Relaxed structures: Ga4SeS3

In Ga4SeS3, one Ga atom in 16 (site 2 of 4) was replaced by C or Ge. All runs used one cell of 32 atoms, in which the atoms and the lattice relaxed.

C substituting for Ga (site 2 of 4) in Ga4SeS3 (P3m1), 1 in 16, spin-polarized, relaxed in PBE+D3(BJ) (GPAW):
{"group": "P3m1", "cell": {"a": 7.266, "c": 15.375}, "sites": [["C", "1a", 0, 0, 0.8323], ["Ga", "1a", 0, 0, 0.6951], ["Ga", "1b", "1/3", "2/3", 0.1634], ["Ga", "1b", "1/3", "2/3", 0.3235], ["Ga", "3d", 0.0083, 0.5042, 0.8326], ["Ga", "3d", 0.01, 0.505, 0.6751], ["Ga", "3d", 0.3329, 0.1664, 0.3238], ["Ga", "3d", 0.333, 0.1665, 0.1646], ["S", "1a", 0, 0, 0.0939], ["S", "1b", "1/3", "2/3", 0.5971], ["S", "1b", "1/3", "2/3", 0.9088], ["S", "3d", 0.2792, 0.1396, 0.8847], ["S", "3d", 0.3211, 0.1605, 0.6144], ["S", "3d", 0.5008, 0.0016, 0.0931], ["Se", "1a", 0, 0, 0.4056], ["Se", "3d", 0.5002, 0.0004, 0.4051]]}

Ge substituting for Ga (site 2 of 4) in Ga4SeS3 (P3m1), 1 in 16, spin-polarized, relaxed in PBE+D3(BJ) (GPAW):
{"group": "P3m1", "cell": {"a": 7.333, "c": 15.571}, "sites": [["Ga", "1a", 0, 0, 0.6726], ["Ga", "1b", "1/3", "2/3", 0.1666], ["Ga", "1b", "1/3", "2/3", 0.324], ["Ga", "3d", 0.3334, 0.1667, 0.3236], ["Ga", "3d", 0.3336, 0.1668, 0.166], ["Ga", "3d", 0.5001, 0.0003, 0.8299], ["Ga", "3d", 0.5005, 0.001, 0.6723], ["Ge", "1a", 0, 0, 0.8402], ["S", "1a", 0, 0, 0.0971], ["S", "1b", "1/3", "2/3", 0.6043], ["S", "1b", "1/3", "2/3", 0.8988], ["S", "3d", 0.0004, 0.5002, 0.0973], ["S", "3d", 0.3352, 0.1676, 0.603], ["S", "3d", 0.3475, 0.1737, 0.9025], ["Se", "1a", 0, 0, 0.4029], ["Se", "3d", 0.5002, 0.0003, 0.4032]]}
